Relaxed structures: Ru2Pt

One point defect at a time was put into Ru2Pt: Pt vacancy; Ru-on-Pt antisite. The perfect cell has 27 atoms. Its lattice was held, and the atoms relaxed.

A neutral Pt vacancy in Ru2Pt (Immm), 27-atom cell, relaxed in PBEsol (VASP):
{"group": "Immm", "cell": {"a": 8.081, "b": 8.158, "c": 11.358}, "sites": [["Pt", "4e", 0.1817, 0.5, 0.5], ["Pt", "4i", 0, 0, 0.3349], ["Pt", "8m", 0.1663, 0.5, 0.1672], ["Ru", "4g", 0, 0.3213, 0], ["Ru", "8l", 0, 0.3299, 0.336], ["Ru", "8n", 0.1683, 0.1776, 0.5], ["Ru", "16o", 0.1649, 0.1738, 0.1667]]}

A neutral Ru-on-Pt antisite in Ru2Pt (Immm), 27-atom cell, relaxed in PBEsol (VASP):
{"group": "Immm", "cell": {"a": 8.081, "b": 8.158, "c": 11.358}, "sites": [["Pt", "4e", 0.1688, 0.5, 0.5], ["Pt", "4i", 0, 0, 0.3332], ["Pt", "8m", 0.1664, 0.5, 0.1665], ["Ru", "2a", 0, 0, 0], ["Ru", "4g", 0, 0.3213, 0], ["Ru", "8l", 0, 0.3255, 0.333], ["Ru", "8n", 0.1674, 0.1743, 0.5], ["Ru", "16o", 0.1651, 0.1714, 0.1641]]}
